Relaxed structures: HfZr2SiO8

One point defect at a time was put into HfZr2SiO8: O vacancy (4-fold site); Zr vacancy (4-fold site). The perfect cell has 24 atoms. Its lattice was held, and the atoms relaxed.

A neutral O vacancy (4-fold site) in HfZr2SiO8 (I-4), 24-atom cell, relaxed in PBEsol (VASP):
23
Lattice="-2.4701 -2.4701 -5.187 -2.4701 -2.4701 5.187 -4.9402 4.9402 0" pbc="T T T"
O -3.949 -1.465 -3.495
O -5.981 1.505 -3.451
Si -5.06 2.597 -2.466
O -3.924 -3.483 -1.717
O -5.932 -1.485 -1.71
O -3.937 1.482 -1.717
O -3.346 -0.987 -0.943
O -6.459 0.945 -0.922
Zr -9.829 -0.009 0.025
Zr -4.91 -0.014 -0.024
Hf -7.418 2.413 0.046
O -5.898 -1.527 0.897
O -3.977 1.525 0.915
O -5.881 3.395 0.854
O -4.012 -3.399 0.969
O -3.466 -1.006 1.693
O -6.447 1.048 1.724
Zr -4.997 -2.419 2.582
Si -2.461 -0.01 2.584
Zr -4.93 2.469 2.569
O -3.975 -1.575 4.241
O -5.849 1.509 4.266
Hf -4.92 -0.037 5.158

A neutral Zr vacancy (4-fold site) in HfZr2SiO8 (I-4), 24-atom cell, spin-polarized, relaxed in PBEsol (VASP):
23
Lattice="-2.4701 -2.4701 -5.187 -2.4701 -2.4701 5.187 -4.9402 4.9402 0" pbc="T T T"
Hf -4.94 0 -5.103
O -4.116 -1.24 -3.439
O -5.764 1.24 -3.439
Si -4.886 -2.43 -2.598
Si -4.995 2.43 -2.598
O -3.733 -3.281 -1.79
O -6.148 3.281 -1.79
O -5.96 -1.572 -1.653
O -3.92 1.572 -1.653
O -3.382 -0.853 -0.903
O -6.498 0.853 -0.903
Hf -2.47 -2.47 -0.077
Zr -4.94 0 0.001
O -5.782 -1.539 0.937
O -4.099 1.539 0.937
O -3.926 -3.416 0.965
O -5.955 3.416 0.965
O -3.362 -1.002 1.698
O -6.518 1.002 1.698
Zr -4.889 -2.508 2.592
Zr -4.991 2.508 2.592
O -3.978 -1.446 4.187
O -5.902 1.446 4.187
